Relaxed structures: Sc2VNi9

In Sc2VNi9, one V atom in 4 was replaced by Cr or Zr. All runs used one cell of 48 atoms, in which the atoms and the lattice relaxed.

Sc2VNi9 (P4/mmm), relaxed in HSE06:
{"group": "P4/mmm", "cell": {"a": 3.607, "c": 10.894}, "sites": [["Ni", "1c", 0.5, 0.5, 0], ["Ni", "2e", 0, 0.5, 0.5], ["Ni", "2h", 0.5, 0.5, 0.3249], ["Ni", "4i", 0, 0.5, 0.151], ["Sc", "2g", 0, 0, 0.3318], ["V", "1a", 0, 0, 0]]}

Sc2VNi9 (P4/mmm), relaxed in HSE12:
{"group": "P4/mmm", "cell": {"a": 3.601, "c": 10.855}, "sites": [["Ni", "1c", 0.5, 0.5, 0], ["Ni", "2e", 0, 0.5, 0.5], ["Ni", "2h", 0.5, 0.5, 0.3247], ["Ni", "4i", 0, 0.5, 0.1508], ["Sc", "2g", 0, 0, 0.3325], ["V", "1a", 0, 0, 0]]}

Cr substituting for V in Sc2VNi9 (P4/mmm), 1 in 4, relaxed in r2SCAN:
{"group": "I4/mmm", "cell": {"a": 7.228, "c": 21.698}, "sites": [["Cr", "2a", 0, 0, 0], ["Ni", "8h", 0.2485, 0.2485, 0], ["Ni", "16m", 0.2499, 0.2499, 0.1626], ["Ni", "16n", 0, 0.2478, 0.0755], ["Ni", "16n", 0, 0.2501, 0.2501], ["Ni", "16n", 0, 0.2504, 0.4242], ["Sc", "4e", 0, 0, 0.1659], ["Sc", "4e", 0, 0, 0.3345], ["Sc", "8g", 0, 0.5, 0.1655], ["V", "2b", 0, 0, 0.5], ["V", "4c", 0, 0.5, 0]]}

Cr substituting for V in Sc2VNi9 (P4/mmm), 1 in 4, relaxed in PBEsol:
{"group": "I4/mmm", "cell": {"a": 7.194, "c": 21.625}, "sites": [["Cr", "2a", 0, 0, 0], ["Ni", "8h", 0.2485, 0.2485, 0], ["Ni", "16m", 0.2499, 0.2499, 0.1628], ["Ni", "16n", 0, 0.2479, 0.0758], ["Ni", "16n", 0, 0.2501, 0.2501], ["Ni", "16n", 0, 0.2504, 0.4239], ["Sc", "4e", 0, 0, 0.1661], ["Sc", "4e", 0, 0, 0.3343], ["Sc", "8g", 0, 0.5, 0.1657], ["V", "2b", 0, 0, 0.5], ["V", "4c", 0, 0.5, 0]]}

Cr substituting for V in Sc2VNi9 (P4/mmm), 1 in 4, relaxed in HSE06:
{"group": "I4/mmm", "cell": {"a": 7.219, "c": 21.724}, "sites": [["Cr", "2a", 0, 0, 0], ["Ni", "8h", 0.2489, 0.2489, 0], ["Ni", "16m", 0.2499, 0.2499, 0.1622], ["Ni", "16n", 0, 0.248, 0.0749], ["Ni", "16n", 0, 0.2499, 0.2501], ["Ni", "16n", 0, 0.2504, 0.4247], ["Sc", "4e", 0, 0, 0.1664], ["Sc", "4e", 0, 0, 0.3339], ["Sc", "8g", 0, 0.5, 0.1662], ["V", "2b", 0, 0, 0.5], ["V", "4c", 0, 0.5, 0]]}

Cr substituting for V in Sc2VNi9 (P4/mmm), 1 in 4, relaxed in HSE12:
{"group": "I4/mmm", "cell": {"a": 7.203, "c": 21.664}, "sites": [["Cr", "2a", 0, 0, 0], ["Ni", "8h", 0.2492, 0.2492, 0], ["Ni", "16m", 0.2498, 0.2498, 0.1622], ["Ni", "16n", 0, 0.2482, 0.0748], ["Ni", "16n", 0, 0.2498, 0.2501], ["Ni", "16n", 0, 0.2504, 0.4248], ["Sc", "4e", 0, 0, 0.1665], ["Sc", "4e", 0, 0, 0.3337], ["Sc", "8g", 0, 0.5, 0.1664], ["V", "2b", 0, 0, 0.5], ["V", "4c", 0, 0.5, 0]]}

Zr substituting for V in Sc2VNi9 (P4/mmm), 1 in 4, relaxed in r2SCAN:
{"group": "I4/mmm", "cell": {"a": 7.261, "c": 21.851}, "sites": [["Ni", "8h", 0.2437, 0.2437, 0.5], ["Ni", "16m", 0.2494, 0.2494, 0.3363], ["Ni", "16n", 0, 0.2484, 0.423], ["Ni", "16n", 0, 0.2486, 0.2497], ["Ni", "16n", 0, 0.2612, 0.079], ["Sc", "4e", 0, 0, 0.1647], ["Sc", "4e", 0, 0, 0.3341], ["Sc", "8g", 0, 0.5, 0.167], ["V", "2b", 0, 0, 0.5], ["V", "4c", 0, 0.5, 0], ["Zr", "2a", 0, 0, 0]]}

Zr substituting for V in Sc2VNi9 (P4/mmm), 1 in 4, relaxed in PBEsol:
{"group": "I4/mmm", "cell": {"a": 7.227, "c": 21.76}, "sites": [["Ni", "8h", 0.2439, 0.2439, 0.5], ["Ni", "16m", 0.2495, 0.2495, 0.3362], ["Ni", "16n", 0, 0.2484, 0.4227], ["Ni", "16n", 0, 0.2487, 0.2497], ["Ni", "16n", 0, 0.2607, 0.0792], ["Sc", "4e", 0, 0, 0.1649], ["Sc", "4e", 0, 0, 0.3339], ["Sc", "8g", 0, 0.5, 0.1671], ["V", "2b", 0, 0, 0.5], ["V", "4c", 0, 0.5, 0], ["Zr", "2a", 0, 0, 0]]}

Zr substituting for V in Sc2VNi9 (P4/mmm), 1 in 4, relaxed in HSE06:
{"group": "I4/mmm", "cell": {"a": 7.248, "c": 21.899}, "sites": [["Ni", "8h", 0.2444, 0.2444, 0.5], ["Ni", "16m", 0.2495, 0.2495, 0.3367], ["Ni", "16n", 0, 0.2482, 0.4237], ["Ni", "16n", 0, 0.2488, 0.2497], ["Ni", "16n", 0, 0.2615, 0.0784], ["Sc", "4e", 0, 0, 0.165], ["Sc", "4e", 0, 0, 0.334], ["Sc", "8g", 0, 0.5, 0.1672], ["V", "2b", 0, 0, 0.5], ["V", "4c", 0, 0.5, 0], ["Zr", "2a", 0, 0, 0]]}

Zr substituting for V in Sc2VNi9 (P4/mmm), 1 in 4, relaxed in HSE12:
{"group": "I4/mmm", "cell": {"a": 7.238, "c": 21.812}, "sites": [["Ni", "8h", 0.2446, 0.2446, 0.5], ["Ni", "16m", 0.2495, 0.2495, 0.3368], ["Ni", "16n", 0, 0.2481, 0.4238], ["Ni", "16n", 0, 0.2487, 0.2497], ["Ni", "16n", 0, 0.2619, 0.0784], ["Sc", "4e", 0, 0, 0.1654], ["Sc", "4e", 0, 0, 0.3336], ["Sc", "8g", 0, 0.5, 0.1676], ["V", "2b", 0, 0, 0.5], ["V", "4c", 0, 0.5, 0], ["Zr", "2a", 0, 0, 0]]}
